Relaxed structures from a DFT study of InGaZnO4 (R3m) with Ti on 6.25% of the Zn sites (7.7×10²⁰ cm⁻³); crystal with Ga and Zn in separate layers, periodic array of neutral dopants, at the undoped r2SCAN lattice

They can include metastable forms, forms that only their symmetry keeps from distorting, and reference structures, such as a clean host or a free molecule. Many lattices were held, and may come from another functional.

A doped cell (16 Ga, 16 In, 64 O, 1 Ti and 15 Zn atoms), relaxed in r2SCAN on the undoped crystal's lattice:
112
Lattice="-6.6213 3.8228 8.5883 6.6213 3.8228 8.5883 0 7.6456 -8.5883" pbc="T T T"
O 0 7.658 -6.06
O 0 3.856 -4.088
O -1.627 6.673 -4.088
O 1.627 6.673 -4.088
O -3.282 9.569 -4.118
O 0 9.601 -4.129
O 3.282 9.569 -4.118
In 0 7.682 -3.077
O -1.642 8.588 -1.98
O 1.642 8.588 -1.98
O 0 5.734 -1.837
Ti 0 5.734 0.021
Zn -1.703 8.636 -0.024
Zn 1.703 8.636 -0.024
Zn -3.322 11.462 -0.008
Zn 0 11.47 0.024
Zn 3.322 11.462 -0.008
O -1.566 4.83 0.44
O 1.566 4.83 0.44
O 0 7.542 0.44
O 0 1.901 0.541
O -3.32 7.651 0.541
O 3.32 7.651 0.541
O -4.974 10.508 0.554
O -1.663 10.513 0.555
O 1.663 10.513 0.555
O 4.974 10.508 0.554
O 0 5.734 2.345
O -1.655 2.911 2.434
O 1.655 2.911 2.434
O -3.272 5.713 2.434
O 3.272 5.713 2.434
O -1.617 8.579 2.434
O 1.617 8.579 2.434
Ga 0 1.924 2.513
Ga -3.299 7.639 2.513
Ga 3.299 7.639 2.513
O -4.955 8.595 2.528
O 4.955 8.595 2.528
Ga -4.973 10.509 2.523
Ga -1.656 10.511 2.527
Ga 1.656 10.511 2.527
Ga 4.973 10.509 2.523
O -3.319 11.463 2.524
O 0 11.465 2.501
O 3.319 11.463 2.524
Ga -1.657 4.778 2.619
Ga 1.657 4.778 2.619
Ga 0 7.647 2.619
O -4.941 4.798 4.471
O -1.618 4.8 4.514
O 1.618 4.8 4.514
O 4.941 4.798 4.471
O -3.272 7.624 4.459
O 0 7.603 4.514
O 3.272 7.624 4.459
O -1.66 10.482 4.471
O 1.66 10.482 4.471
O 0 13.38 4.471
In -4.934 8.583 5.511
In 4.934 8.583 5.511
In -3.311 11.468 5.535
In 0 11.465 5.537
In 3.311 11.468 5.535
In -1.653 2.87 5.584
In 1.653 2.87 5.584
In -3.307 5.734 5.584
In 3.307 5.734 5.584
In -1.654 8.598 5.584
In 1.654 8.598 5.584
In 0 5.734 5.674
O -3.314 3.821 6.614
O 0 3.804 6.646
O 3.314 3.821 6.614
O -4.971 6.708 6.608
O -1.672 6.699 6.646
O 1.672 6.699 6.646
O 4.971 6.708 6.608
O -3.329 9.552 6.608
O 0 9.561 6.614
O 3.329 9.552 6.608
O -1.662 12.42 6.59
O 1.662 12.42 6.59
Zn -4.959 6.632 8.564
Zn 4.959 6.632 8.564
Zn -1.654 6.689 8.612
Zn 1.654 6.689 8.612
Zn -3.257 9.58 8.564
Zn 0 9.57 8.58
Zn 3.257 9.58 8.564
Zn -1.641 12.432 8.556
Zn 1.641 12.432 8.556
Zn 0 15.275 8.556
O -3.314 5.728 9.143
O 0 5.734 9.145
O 3.314 5.728 9.143
O -1.652 8.608 9.143
O 1.652 8.608 9.143
O 0 11.477 9.142
Ga -3.313 5.735 11.115
Ga 0 5.734 11.116
Ga 3.313 5.735 11.115
O -1.659 6.692 11.089
O 1.659 6.692 11.089
Ga -1.657 8.603 11.115
Ga 1.657 8.603 11.115
O 0 9.567 11.112
Ga 0 11.477 11.111
In -1.658 6.691 14.125
In 1.658 6.691 14.125
In 0 9.558 14.123
O 0 7.653 15.178
